Trigonal Ca2Co10Bi3 from first principles

The starting structure is that of Ca2Au10Bi3 (R3m), with Au replaced by Co.

VASP relaxed the atoms and the lattice in PBE, with PBE PAW potentials (Ca_pv, Co, Bi), a 520 eV cutoff, Gaussian smearing of 0.1 eV and 6×6×6 k-points along the computed cell's own vectors. The spins are collinear and spin–orbit coupling is left out, so no moment has an orbital part. An atom's moment is the part within a sphere round it, so the atoms' moments needn't add up to the cell's. In a test, such moments on V to Ni lay typically 0.2 to 0.4 μB from measured ordered moments.

Computing times, on virtual CPUs of a shared Intel Xeon server
Method | k-points | Work | Runs | Total CPU time
PBE (VASP) | 6×6×6 | 1 cell of 30 atoms, relaxed | 2 | 18 h
A total includes any relaxation, mostly from another method's geometry, and further runs for band edges, spin states, other properties or references, whose cells and meshes can differ.

The PBE formation energy is against the pure elements, each relaxed by the same method, and has no fitted corrections. In a test on known compounds, such values lay typically 0.05 eV per atom from measured enthalpies, and over 0.18 in one case of ten.

The crystal is trigonal, R3m (No. 160, hexagonal axes), with a = 5.114 Å, c = 62.789 Å. These and the sites are of the conventional cell, and the computed one has 30 atoms.

Element | Site | Position | Spin moment in PBE (μB)
Ca | 3a | 0, 0, 0.9489 | −0.15
Ca | 3a | 0, 0, 0.5500 | −0.16
Ca | 3a | 0, 0, 0.1504 | −0.16
Ca | 3a | 0, 0, 0.7502 | −0.15
Co | 9b | 0.1654, 0.3309, 0.3083 | 1.66
Co | 9b | 0.3339, 0.1669, 0.2412 | 1.70
Co | 9b | 0.0019, 0.5009, 0.1750 | 1.71
Co | 9b | 0.1637, 0.3274, 0.1090 | 1.68
Co | 9b | 0.3311, 0.1656, 0.0414 | 1.70
Co | 3a | 0, 0, 0.2745 | 1.68
Co | 3a | 0, 0, 0.8751 | 1.72
Co | 3a | 0, 0, 0.4750 | 1.70
Co | 3a | 0, 0, 0.0750 | 1.63
Co | 3a | 0, 0, 0.6751 | 1.68
Bi | 3a | 0, 0, 0.4023 | 0.01
Bi | 3a | 0, 0, 0.8003 | 0.05
Bi | 3a | 0, 0, 0.2000 | 0.06
Bi | 3a | 0, 0, 0.9976 | 0.00
Bi | 3a | 0, 0, 0.6001 | 0.04
Bi | 3a | 0, 0, 0.3509 | −0.06

Property | Method and value
Net spin moment of the 30-atom cell | PBE gives 32.85 μB
Formation energy | PBE gives 0.223 eV/atom
Volume | PBE gives 15.80 Å³ per atom

In PBE the state given has parallel spins, and no gap or one of under 0.1 eV. Its spins started with sizes of 2.5 μB on Co. The crystal was relaxed from a start with parallel spins. No other order was tried, so the true one is left open. The relaxation kept the symmetry of the atoms and their starting spins. Any distortions of under 0.02 Å were then averaged out.

As the formation energy is positive, the crystal is unstable against its elements in this method.